Relaxed structures: Fe2ZrO5

One point defect at a time was put into Fe2ZrO5: O vacancy (next to 2 Fe and 1 Zr); O vacancy (next to 3 Fe and 1 Zr); Fe vacancy. The perfect cell has 48 atoms. Its lattice was held, and the atoms relaxed.

Fe2ZrO5 (Cmcm), spin-polarized, relaxed in r2SCAN:
{"group": "Cmcm", "cell": {"a": 3.794, "b": 10.074, "c": 10.383}, "sites": [["Fe", "8f", 0, 0.1351, 0.0557], ["O", "4c", 0, 0.2312, 0.25], ["O", "8f", 0, 0.0441, 0.6151], ["O", "8f", 0, 0.3059, 0.5699], ["Zr", "4c", 0, 0.1906, 0.75]]}

Fe2ZrO5 (Cmcm), spin-polarized, relaxed in PBEsol:
{"group": "Cmcm", "cell": {"a": 3.772, "b": 10.065, "c": 10.29}, "sites": [["Fe", "8f", 0, 0.1337, 0.5566], ["O", "4c", 0, 0.2286, 0.75], ["O", "8f", 0, 0.0446, 0.1155], ["O", "8f", 0, 0.3067, 0.0689], ["Zr", "4c", 0, 0.1926, 0.25]]}

A neutral O vacancy (next to 2 Fe and 1 Zr) in Fe2ZrO5 (Cmcm), 48-atom cell, spin-polarized, relaxed in r2SCAN:
47
Lattice="5.6915 5.037 0 -5.6915 5.037 0 0 0 10.3826" pbc="T T T"
Fe 0.005 1.397 0.595
Fe -1.903 6.434 0.595
Fe 1.897 6.45 0.646
O -1.877 2.009 0.686
O -0.02 7.046 0.686
O 1.897 1.982 0.762
O -1.825 4.629 1.226
O 1.897 4.636 1.177
O -0.072 9.666 1.226
O 0.02 2.374 2.573
Zr -1.872 3.131 2.594
Zr 1.897 3.149 2.593
O -1.917 7.411 2.573
O 1.897 7.381 2.561
Zr -0.025 8.168 2.594
O -1.954 4.55 4.017
O 0.057 9.587 4.017
O 1.897 4.595 4.161
O -1.861 1.9 4.41
O 1.897 1.907 4.401
Fe 1.897 6.439 4.401
O -0.037 6.937 4.41
Fe -0.006 1.32 4.615
Fe -1.891 6.357 4.615
Fe 1.897 3.47 5.698
Fe -1.897 3.608 5.779
Fe 0 8.645 5.779
O -0.044 3.053 5.923
O -1.854 8.09 5.923
O 1.897 7.796 5.968
O 0.045 0.404 6.402
O -1.942 5.441 6.402
O 1.897 2.697 7.716
Zr 0.011 1.901 7.783
O -1.863 2.74 7.84
Zr -1.908 6.938 7.783
O -0.034 7.777 7.84
Zr 1.897 7.15 7.991
O 1.897 5.454 8.946
O -0.004 0.463 9.208
O -1.893 5.5 9.208
O 0.054 3.113 9.643
O -1.951 8.15 9.643
O 1.897 8.234 9.689
Fe -1.809 3.718 9.846
Fe 1.897 3.731 9.801
Fe -0.088 8.755 9.846

A neutral O vacancy (next to 2 Fe and 1 Zr) in Fe2ZrO5 (Cmcm), 48-atom cell, spin-polarized, relaxed in PBEsol (doubtful):
47
Lattice="5.6585 5.0324 0 -5.6585 5.0324 0 0 0 10.2902" pbc="T T T"
Fe -0.006 1.377 0.59
Fe -1.88 6.41 0.59
Fe 1.886 6.408 0.63
O -1.899 1.992 0.667
O 0.013 7.025 0.667
O 1.886 1.928 0.784
O -1.792 4.618 1.233
O 1.886 4.618 1.188
O -0.094 9.651 1.233
Zr 1.886 3.105 2.548
O 1.886 7.314 2.544
O 0.007 2.34 2.572
Zr -1.872 3.106 2.571
O -1.893 7.373 2.572
Zr -0.014 8.138 2.571
O -1.968 4.528 3.986
O 0.082 9.56 3.986
O 1.886 4.596 4.135
O -1.871 1.863 4.389
O 1.886 1.91 4.379
Fe 1.886 6.417 4.384
O -0.015 6.895 4.389
Fe -0.021 1.303 4.544
Fe -1.865 6.335 4.544
Fe 1.886 3.452 5.606
O -0.031 3.076 5.837
Fe -1.892 3.632 5.753
O -1.855 8.109 5.837
Fe 0.006 8.665 5.753
O 1.886 7.807 5.899
O 0.056 0.423 6.349
O -1.942 5.456 6.349
O 1.886 2.751 7.622
Zr 0.016 1.924 7.708
O -1.842 2.766 7.74
Zr -1.902 6.957 7.708
O -0.045 7.799 7.74
Zr 1.886 7.186 7.932
O 1.886 5.503 8.91
O -0.026 0.474 9.116
O -1.86 5.507 9.116
O 0.062 3.102 9.581
O -1.948 8.134 9.581
O 1.886 8.294 9.592
Fe 1.886 3.749 9.698
Fe -1.792 3.733 9.752
Fe -0.094 8.765 9.752

A neutral O vacancy (next to 3 Fe and 1 Zr) in Fe2ZrO5 (Cmcm), 48-atom cell, spin-polarized, relaxed in r2SCAN:
47
Lattice="5.6915 5.037 0 -5.6915 5.037 0 0 0 10.3826" pbc="T T T"
Fe -0.043 1.374 0.571
Fe -1.863 6.41 0.571
O 1.893 1.944 0.714
O -1.925 1.957 0.749
Fe 1.892 6.374 0.658
O 0.018 6.994 0.749
O -1.929 4.604 1.198
O 1.893 4.557 1.198
O 0.024 9.641 1.198
O -0.044 2.335 2.627
Zr 1.892 3.046 2.574
Zr -1.906 3.163 2.61
O -1.863 7.372 2.628
O 1.892 7.356 2.612
Zr -0.001 8.2 2.611
O 1.893 4.556 3.947
O -1.846 4.647 3.971
O -0.063 9.683 3.971
O 1.892 1.889 4.388
Fe 1.893 6.327 4.488
Fe 0.009 1.38 4.637
O -1.999 2.064 4.567
Fe -1.916 6.417 4.636
O 0.092 7.1 4.567
Fe -1.792 3.692 5.769
Fe 1.892 3.729 5.761
Fe -0.116 8.729 5.769
O 0.101 3.053 5.93
O -2.008 8.09 5.929
O 1.893 5.601 6.321
O 0.061 0.441 6.398
O -1.968 5.479 6.399
O -1.951 2.678 7.669
O 0.044 7.714 7.666
Zr -0.01 1.92 7.788
Zr -1.896 6.957 7.787
O 1.892 2.697 7.92
Zr 1.892 6.872 7.88
O -0.05 0.444 9.183
O -1.858 5.481 9.183
O 1.892 5.451 9.216
O -0.057 3.078 9.661
O -1.849 8.115 9.66
O 1.892 8.134 9.653
Fe 1.893 3.617 9.816
Fe -1.923 3.692 9.825
Fe 0.017 8.729 9.826

A neutral O vacancy (next to 3 Fe and 1 Zr) in Fe2ZrO5 (Cmcm), 48-atom cell, spin-polarized, relaxed in PBEsol (doubtful):
47
Lattice="5.6585 5.0324 0 -5.6585 5.0324 0 0 0 10.2902" pbc="T T T"
Fe -0.038 1.367 0.576
Fe -1.858 6.399 0.576
O 1.882 1.944 0.701
O -1.918 1.954 0.735
Fe 1.881 6.348 0.689
O 0.022 6.987 0.734
O 1.882 4.543 1.198
O -1.929 4.606 1.208
O 0.034 9.639 1.209
O -0.051 2.314 2.611
Zr 1.882 3.031 2.569
Zr -1.9 3.146 2.578
O -1.845 7.346 2.611
O 1.881 7.329 2.595
Zr 0.004 8.179 2.579
O 1.88 4.544 3.931
O -1.765 4.636 3.947
O -0.132 9.669 3.947
O 1.882 1.827 4.335
Fe 1.881 6.324 4.475
Fe 0.01 1.379 4.558
O -2.018 2.108 4.562
Fe -1.905 6.41 4.559
O 0.121 7.14 4.563
Fe -1.73 3.694 5.696
Fe -0.166 8.726 5.697
O 0.113 3.046 5.847
Fe 1.881 3.772 5.76
O -2.009 8.079 5.848
O 0.039 0.411 6.349
O -1.934 5.444 6.348
O 1.881 5.597 6.297
O -1.939 2.683 7.531
O 0.044 7.715 7.53
Zr -0.017 1.911 7.716
Zr -1.879 6.944 7.716
O 1.881 2.7 7.813
Zr 1.882 6.889 7.843
O -0.06 0.448 9.105
O -1.836 5.481 9.105
O 1.881 5.453 9.146
O -0.064 3.077 9.565
O -1.831 8.111 9.564
O 1.881 8.165 9.557
Fe 1.882 3.619 9.724
Fe -1.907 3.7 9.736
Fe 0.012 8.732 9.738

A neutral Fe vacancy in Fe2ZrO5 (Cmcm), 48-atom cell, spin-polarized, relaxed in r2SCAN:
47
Lattice="5.6915 5.037 0 -5.6915 5.037 0 0 0 10.3826" pbc="T T T"
O 1.897 2.063 0.535
Fe -0.068 1.453 0.575
O -1.916 2.192 0.61
Fe -1.83 6.49 0.575
O 0.019 7.229 0.61
O 1.897 4.518 1.026
O -1.969 4.69 1.261
O 0.072 9.727 1.261
O -0.005 2.331 2.468
Zr 1.897 3.116 2.518
O -1.892 7.368 2.468
Zr -1.92 3.138 2.62
Zr 0.023 8.175 2.62
O 1.897 7.497 2.848
O 1.897 4.608 3.884
O -1.812 4.564 4.043
O -0.085 9.601 4.043
O 1.897 1.921 4.366
O -1.803 1.959 4.491
O -0.094 6.996 4.491
Fe 1.897 6.446 4.6
Fe 0.035 1.313 4.665
Fe -1.932 6.35 4.665
Fe 1.897 3.728 5.661
Fe -1.887 3.595 5.826
Fe -0.011 8.632 5.826
O 1.897 8.073 5.9
O 0.11 3.039 6.002
O -2.007 8.076 6.002
O 1.897 5.49 6.291
O 0.077 0.386 6.423
O -1.975 5.423 6.423
O -1.888 2.56 7.673
O -0.009 7.597 7.673
Zr 0.012 1.856 7.826
Zr -1.909 6.893 7.826
Zr 1.897 6.87 7.851
O 1.897 2.6 8.137
O 1.897 5.234 8.972
O -0.089 0.357 9.259
O -1.808 5.394 9.259
O -3.794 3.38 9.421
O -0.13 3.132 9.663
O -1.767 8.169 9.663
Fe 1.897 3.737 9.859
Fe -1.966 3.676 9.957
Fe 0.069 8.713 9.957

A neutral Fe vacancy in Fe2ZrO5 (Cmcm), 48-atom cell, spin-polarized, relaxed in PBEsol:
47
Lattice="5.6585 5.0324 0 -5.6585 5.0324 0 0 0 10.2902" pbc="T T T"
O 1.886 2.065 0.504
Fe -0.078 1.441 0.577
O -1.895 2.19 0.593
Fe -1.808 6.473 0.577
O 0.009 7.223 0.593
O 1.886 4.508 1.019
O -1.963 4.69 1.26
O 0.077 9.723 1.26
O -0.008 2.308 2.438
O -1.878 7.34 2.438
Zr 1.886 3.098 2.492
Zr -1.909 3.125 2.59
Zr 0.022 8.157 2.59
O 1.886 7.467 2.819
O 1.886 4.601 3.835
O -1.799 4.555 4.013
O -0.087 9.588 4.013
O 1.886 1.907 4.331
O -1.784 1.96 4.463
O -0.102 6.992 4.463
Fe 0.034 1.304 4.615
Fe -1.92 6.336 4.615
Fe 1.886 6.418 4.565
Fe 1.886 3.732 5.635
Fe -1.878 3.601 5.773
O 1.886 8.054 5.836
Fe -0.009 8.634 5.773
O 0.114 3.04 5.942
O -2 8.072 5.942
O 1.886 5.489 6.226
O 0.08 0.383 6.376
O -1.966 5.415 6.376
O -1.875 2.581 7.612
O -0.011 7.614 7.612
Zr 0.015 1.865 7.759
Zr -1.901 6.897 7.759
Zr 1.886 6.889 7.798
O 1.886 2.621 8.054
O 1.886 5.237 8.88
O -0.101 0.36 9.185
O -1.785 5.392 9.185
O -3.772 3.392 9.334
O -0.115 3.133 9.594
O -1.771 8.165 9.594
Fe 1.886 3.735 9.764
Fe -1.948 3.672 9.854
Fe 0.062 8.704 9.854
